Relaxed structures: BiSb3SeTe5

In BiSb3SeTe5, every Bi atom was replaced by Sc or In. Each began in the structure of BiSb3SeTe5, and the atoms and the lattice relaxed within its symmetry.

BiSb3SeTe5 (R3m), relaxed in r2SCAN+D3(BJ) (our DFT code):
{"group": "R3m", "cell": {"a": 4.266, "c": 61.52}, "sites": [["Bi", "3a", 0, 0, 0.8045], ["Sb", "3a", 0, 0, 0.1966], ["Sb", "3a", 0, 0, 0.3007], ["Sb", "3a", 0, 0, 0.6985], ["Se", "3a", 0, 0, 0.5013], ["Te", "3a", 0, 0, 0.1089], ["Te", "3a", 0, 0, 0.3928], ["Te", "3a", 0, 0, 0.6064], ["Te", "3a", 0, 0, 0.8908], ["Te", "3a", 0, 0, 0.9996]]}

BiSb3SeTe5 (R3m), relaxed in rVV10 (our DFT code):
{"group": "R3m", "cell": {"a": 4.37, "c": 60.995}, "sites": [["Bi", "3a", 0, 0, 0.8037], ["Sb", "3a", 0, 0, 0.1973], ["Sb", "3a", 0, 0, 0.2998], ["Sb", "3a", 0, 0, 0.6996], ["Se", "3a", 0, 0, 0.5011], ["Te", "3a", 0, 0, 0.1074], ["Te", "3a", 0, 0, 0.3945], ["Te", "3a", 0, 0, 0.6048], ["Te", "3a", 0, 0, 0.8921], ["Te", "3a", 0, 0, 0.9996]]}

BiSb3SeTe5 (R3m), relaxed in vdW-DF2 (VASP):
{"group": "R3m", "cell": {"a": 4.49, "c": 64.099}, "sites": [["Bi", "3a", 0, 0, 0.1959], ["Sb", "3a", 0, 0, 0.301], ["Sb", "3a", 0, 0, 0.6996], ["Sb", "3a", 0, 0, 0.8032], ["Se", "3a", 0, 0, 0.4991], ["Te", "3a", 0, 0, 0.0004], ["Te", "3a", 0, 0, 0.1095], ["Te", "3a", 0, 0, 0.3934], ["Te", "3a", 0, 0, 0.6072], ["Te", "3a", 0, 0, 0.8907]]}

BiSb3SeTe5 (R3m), relaxed in r2SCAN+D3(BJ)-ATM (our DFT code):
{"group": "R3m", "cell": {"a": 4.271, "c": 61.829}, "sites": [["Bi", "3a", 0, 0, 0.1954], ["Sb", "3a", 0, 0, 0.3016], ["Sb", "3a", 0, 0, 0.6991], ["Sb", "3a", 0, 0, 0.8036], ["Se", "3a", 0, 0, 0.4987], ["Te", "3a", 0, 0, 0.0004], ["Te", "3a", 0, 0, 0.1095], ["Te", "3a", 0, 0, 0.3933], ["Te", "3a", 0, 0, 0.6075], ["Te", "3a", 0, 0, 0.8908]]}

ScSb3SeTe5 (R3m), relaxed in rVV10 (our DFT code) (doubtful: two programs disagree under rVV10):
{"group": "R3m", "cell": {"a": 4.278, "c": 60.896}, "sites": [["Sb", "3a", 0, 0, 0.2986], ["Sb", "3a", 0, 0, 0.6998], ["Sb", "3a", 0, 0, 0.8042], ["Sc", "3a", 0, 0, 0.1959], ["Se", "3a", 0, 0, 0.5043], ["Te", "3a", 0, 0, 0.0003], ["Te", "3a", 0, 0, 0.1093], ["Te", "3a", 0, 0, 0.3959], ["Te", "3a", 0, 0, 0.6034], ["Te", "3a", 0, 0, 0.8882]]}

ScSb3SeTe5 (R3m), relaxed in vdW-DF2 (VASP):
{"group": "R3m", "cell": {"a": 4.393, "c": 63.745}, "sites": [["Sb", "3a", 0, 0, 0.299], ["Sb", "3a", 0, 0, 0.6993], ["Sb", "3a", 0, 0, 0.805], ["Sc", "3a", 0, 0, 0.1957], ["Se", "3a", 0, 0, 0.5045], ["Te", "3a", 0, 0, 0.0001], ["Te", "3a", 0, 0, 0.1112], ["Te", "3a", 0, 0, 0.3942], ["Te", "3a", 0, 0, 0.6048], ["Te", "3a", 0, 0, 0.8863]]}

InSb3SeTe5 (R3m), relaxed in rVV10 (our DFT code):
{"group": "R3m", "cell": {"a": 4.339, "c": 60.11}, "sites": [["In", "3a", 0, 0, 0.8028], ["Sb", "3a", 0, 0, 0.1955], ["Sb", "3a", 0, 0, 0.2999], ["Sb", "3a", 0, 0, 0.7011], ["Se", "3a", 0, 0, 0.4986], ["Te", "3a", 0, 0, 0], ["Te", "3a", 0, 0, 0.1106], ["Te", "3a", 0, 0, 0.3965], ["Te", "3a", 0, 0, 0.6041], ["Te", "3a", 0, 0, 0.8909]]}

InSb3SeTe5 (R3m), relaxed in vdW-DF2 (VASP):
{"group": "R3m", "cell": {"a": 4.464, "c": 63.277}, "sites": [["In", "3a", 0, 0, 0.803], ["Sb", "3a", 0, 0, 0.1952], ["Sb", "3a", 0, 0, 0.3005], ["Sb", "3a", 0, 0, 0.7003], ["Se", "3a", 0, 0, 0.4989], ["Te", "3a", 0, 0, 0.0001], ["Te", "3a", 0, 0, 0.1121], ["Te", "3a", 0, 0, 0.3945], ["Te", "3a", 0, 0, 0.606], ["Te", "3a", 0, 0, 0.8893]]}

InSb3SeTe5 (R3m), relaxed in r2SCAN+D3(BJ)-ATM (our DFT code):
{"group": "R3m", "cell": {"a": 4.237, "c": 61.017}, "sites": [["In", "3a", 0, 0, 0.1961], ["Sb", "3a", 0, 0, 0.3003], ["Sb", "3a", 0, 0, 0.6992], ["Sb", "3a", 0, 0, 0.8053], ["Se", "3a", 0, 0, 0.5012], ["Te", "3a", 0, 0, 0.0001], ["Te", "3a", 0, 0, 0.1108], ["Te", "3a", 0, 0, 0.3941], ["Te", "3a", 0, 0, 0.6057], ["Te", "3a", 0, 0, 0.8872]]}

InSb3SeTe5 (R3m), held on the lattice of BiSb3SeTe5, relaxed in r2SCAN+D3(BJ) (our DFT code):
{"group": "R3m", "cell": {"a": 4.263, "c": 61.65}, "sites": [["In", "3a", 0, 0, 0.1958], ["Sb", "3a", 0, 0, 0.3007], ["Sb", "3a", 0, 0, 0.6989], ["Sb", "3a", 0, 0, 0.8056], ["Se", "3a", 0, 0, 0.5011], ["Te", "3a", 0, 0, 0.0001], ["Te", "3a", 0, 0, 0.1115], ["Te", "3a", 0, 0, 0.3934], ["Te", "3a", 0, 0, 0.6065], ["Te", "3a", 0, 0, 0.8865]]}

InSb3SeTe5 (R3m), held on the lattice of BiSb3SeTe5, relaxed in rVV10 (our DFT code):
{"group": "R3m", "cell": {"a": 4.368, "c": 61.004}, "sites": [["In", "3a", 0, 0, 0.8031], ["Sb", "3a", 0, 0, 0.1953], ["Sb", "3a", 0, 0, 0.3001], ["Sb", "3a", 0, 0, 0.7006], ["Se", "3a", 0, 0, 0.4988], ["Te", "3a", 0, 0, 0.1114], ["Te", "3a", 0, 0, 0.3956], ["Te", "3a", 0, 0, 0.6048], ["Te", "3a", 0, 0, 0.8902], ["Te", "3a", 0, 0, 0]]}

InSb3SeTe5 (R3m), held on the lattice of BiSb3SeTe5, relaxed in vdW-DF2 (VASP):
{"group": "R3m", "cell": {"a": 4.488, "c": 64.108}, "sites": [["In", "3a", 0, 0, 0.1967], ["Sb", "3a", 0, 0, 0.3001], ["Sb", "3a", 0, 0, 0.6992], ["Sb", "3a", 0, 0, 0.8051], ["Se", "3a", 0, 0, 0.501], ["Te", "3a", 0, 0, 0.1114], ["Te", "3a", 0, 0, 0.3932], ["Te", "3a", 0, 0, 0.6063], ["Te", "3a", 0, 0, 0.8872], ["Te", "3a", 0, 0, 0.9999]]}
